Relaxed structures: Zr8Pt4Zn3Hg

Biaxial strain was applied to Zr8Pt4Zn3Hg in the (001) plane. Positive strain is tensile. Indices refer to the conventional cell of the ordered crystal (Immm). On the tetragonal axes of the simpler crystal in which Hg and Zn aren't told apart, (001) is of the type {110}. The atoms and the rest of the lattice relaxed, so that the only stress is the imposed one.

Zr8Pt4Zn3Hg (Immm), relaxed in r2SCAN (VASP):
{"group": "Immm", "cell": {"a": 6.373, "b": 7.981, "c": 11.745}, "sites": [["Hg", "2d", 0, 0.5, 0], ["Pt", "2a", 0, 0, 0], ["Pt", "2c", 0, 0, 0.5], ["Pt", "4j", 0, 0.5, 0.2572], ["Zn", "2b", 0, 0.5, 0.5], ["Zn", "4i", 0, 0, 0.2573], ["Zr", "16o", 0.2471, 0.2575, 0.3742]]}

Zr8Pt4Zn3Hg (Immm), -1.5% biaxial strain in the (001) plane, relaxed in r2SCAN (VASP):
{"group": "Immm", "cell": {"a": 6.279, "b": 7.862, "c": 12.05}, "sites": [["Hg", "2d", 0, 0.5, 0], ["Pt", "2a", 0, 0, 0], ["Pt", "2c", 0, 0, 0.5], ["Pt", "4j", 0, 0.5, 0.2563], ["Zn", "2b", 0, 0.5, 0.5], ["Zn", "4i", 0, 0, 0.2571], ["Zr", "16o", 0.2475, 0.2571, 0.374]]}

Zr8Pt4Zn3Hg (Immm), -1.5% biaxial strain in the (001) plane, relaxed in PBEsol (VASP):
{"group": "Immm", "cell": {"a": 6.024, "b": 7.836, "c": 12.232}, "sites": [["Hg", "2d", 0, 0.5, 0], ["Pt", "2a", 0, 0, 0], ["Pt", "2c", 0, 0, 0.5], ["Pt", "4j", 0, 0.5, 0.2488], ["Zn", "2b", 0, 0.5, 0.5], ["Zn", "4i", 0, 0, 0.2586], ["Zr", "16o", 0.2477, 0.2579, 0.3737]]}

Zr8Pt4Zn3Hg (Immm), +1.5% biaxial strain in the (001) plane, relaxed in r2SCAN (VASP):
{"group": "Immm", "cell": {"a": 6.47, "b": 8.102, "c": 11.53}, "sites": [["Hg", "2d", 0, 0.5, 0], ["Pt", "2a", 0, 0, 0], ["Pt", "2c", 0, 0, 0.5], ["Pt", "4j", 0, 0.5, 0.2584], ["Zn", "2b", 0, 0.5, 0.5], ["Zn", "4i", 0, 0, 0.2561], ["Zr", "16o", 0.2469, 0.2573, 0.3744]]}

Zr8Pt4Zn3Hg (Immm), +1.5% biaxial strain in the (001) plane, relaxed in PBEsol (VASP):
{"group": "Immm", "cell": {"a": 6.207, "b": 8.075, "c": 11.632}, "sites": [["Hg", "2d", 0, 0.5, 0], ["Pt", "2a", 0, 0, 0], ["Pt", "2c", 0, 0, 0.5], ["Pt", "4j", 0, 0.5, 0.2547], ["Zn", "2b", 0, 0.5, 0.5], ["Zn", "4i", 0, 0, 0.2571], ["Zr", "16o", 0.2473, 0.2575, 0.3742]]}

Zr8Pt4Zn3Hg (Immm), +3% biaxial strain in the (001) plane, relaxed in r2SCAN (VASP):
{"group": "Immm", "cell": {"a": 6.565, "b": 8.222, "c": 11.37}, "sites": [["Hg", "2d", 0, 0.5, 0], ["Pt", "2a", 0, 0, 0], ["Pt", "2c", 0, 0, 0.5], ["Pt", "4j", 0, 0.5, 0.2591], ["Zn", "2b", 0, 0.5, 0.5], ["Zn", "4i", 0, 0, 0.2554], ["Zr", "16o", 0.2468, 0.2571, 0.3744]]}

Zr8Pt4Zn3Hg (Immm), +3% biaxial strain in the (001) plane, relaxed in PBEsol (VASP):
{"group": "Immm", "cell": {"a": 6.299, "b": 8.194, "c": 11.418}, "sites": [["Hg", "2d", 0, 0.5, 0], ["Pt", "2a", 0, 0, 0], ["Pt", "2c", 0, 0, 0.5], ["Pt", "4j", 0, 0.5, 0.2565], ["Zn", "2b", 0, 0.5, 0.5], ["Zn", "4i", 0, 0, 0.256], ["Zr", "16o", 0.2471, 0.2573, 0.3744]]}

Zr8Pt4Zn3Hg (Immm), +3% biaxial strain in the (001) plane, other dimensions held, relaxed in r2SCAN (VASP):
{"group": "Immm", "cell": {"a": 6.565, "b": 8.222, "c": 11.743}, "sites": [["Hg", "2d", 0, 0.5, 0], ["Pt", "2a", 0, 0, 0], ["Pt", "2c", 0, 0, 0.5], ["Pt", "4j", 0, 0.5, 0.2623], ["Zn", "2b", 0, 0.5, 0.5], ["Zn", "4i", 0, 0, 0.258], ["Zr", "16o", 0.2467, 0.2585, 0.3745]]}

Zr8Pt4Zn3Hg (Immm), +3% biaxial strain in the (001) plane, other dimensions held, relaxed in PBEsol (VASP):
{"group": "Immm", "cell": {"a": 6.299, "b": 8.194, "c": 11.911}, "sites": [["Hg", "2d", 0, 0.5, 0], ["Pt", "2a", 0, 0, 0], ["Pt", "2c", 0, 0, 0.5], ["Pt", "4j", 0, 0.5, 0.2579], ["Zn", "2b", 0, 0.5, 0.5], ["Zn", "4i", 0, 0, 0.2587], ["Zr", "16o", 0.2472, 0.2583, 0.3744]]}
